Cubic MnIrPtAl from first principles

MnIrPtAl was built from MnCoPtAl (F-43m) by replacing Co by Ir.

Structure relaxed by r2SCAN in our DFT code. Relaxed separately: the hybrid HSE06 (our DFT code), PBEsol (our DFT code) and the machine-learned potential MACE-MPA-0.

Computing times, on virtual CPUs of a shared Intel Xeon server
Method | k-points | One run
r2SCAN (our DFT code) | 10×10×10 | 54 s on 1 CPU
r2SCAN (GPAW) | 10×10×10 | not given
PBEsol (our DFT code) | 10×10×10 | 56 s on 1 CPU
MS0 (VASP) | 10×10×10 | not given
r2SCAN+rVV10 (our DFT code) | 10×10×10 | 42 s on 1 CPU
HSE06 (our DFT code) | 8×8×8 | 84 s on 4 CPUs
MACE-MPA-0 | n/a | under 1 s on 1 CPU
PBEsol+DMFT (w2dynamics) | 18×18×18 | not given
One run is the wall time to compute the 4-atom cell from scratch, at fixed geometry with those k-points, plus any analysis of its bands, orbitals and charges, which differs between methods. DMFT's k-points and times are for primitive cells, which can have fewer atoms, and one run covers its bands and all the iterations of its loop.

A machine-learned potential finds that this structure, once disturbed, distorts and gains at least 31 meV per atom. r2SCAN tends to overstate a metal's moments. The formation energy's elemental references include antiferromagnetic fcc Mn. The Fermi velocity is from interpolated bands, which at times puts it 10 to 20% too low. HSE06 tends to make a metal's bands too wide and its moments too large, so a GGA is often nearer to measurement. The density of states is a broadened average over interpolated bands, and can be 20% or more from the value at the Fermi level itself. Bulk MnIrPtAl was computed with parallel spins. At its relaxed geometry under PBEsol, one antiparallel start ends within 15 meV per magnetic atom, so the true order is left open.

Property | r2SCAN | HSE06 | PBEsol | MACE-MPA-0
Formation energy (eV/atom) | −0.803 | −0.890 | −0.547 | −0.635
Spin moment per atom (μB) | 1.24 | 1.26 | 1.10 | n/a
Volume per atom (Å³) | 14.17 | 14.22 | 13.90 | 14.36
Density of states at E_F (states/eV per atom) | 0.31 | 0.20 | 0.55 | n/a
Highest phonon at Γ (cm⁻¹) | 289 | 286 | 294 | 267
Mean Fermi velocity (10⁵ m/s) | 5.9 | n/a | 4.0 | n/a

It has no band gap in r2SCAN. It has none in HSE06 either. Dynamical mean-field theory (PBEsol+DMFT in w2dynamics; U = 6 eV and J = 0.76 eV on Mn d) describes the paramagnet at 600 K. Such results depend on U and J. The paramagnet is a bad metal, in which d electrons of Mn scatter too strongly to form quasiparticles, so it has no mass enhancement. It has unscreened d moments of up to 3.9 μB.

At 0 K, r2SCAN finds no imaginary vibration at the zone centre, though PBEsol finds it unstable against strain.

The crystal is cubic (F-43m). Its primitive cell in extended XYZ format, in Å:
4
Lattice="0 3.0485 3.0485 3.0485 0 3.0485 3.0485 3.0485 0" pbc="T T T"
Al 3.049 3.049 3.049
Mn 0 0 0
Ir 4.573 4.573 4.573
Pt 1.524 1.524 1.524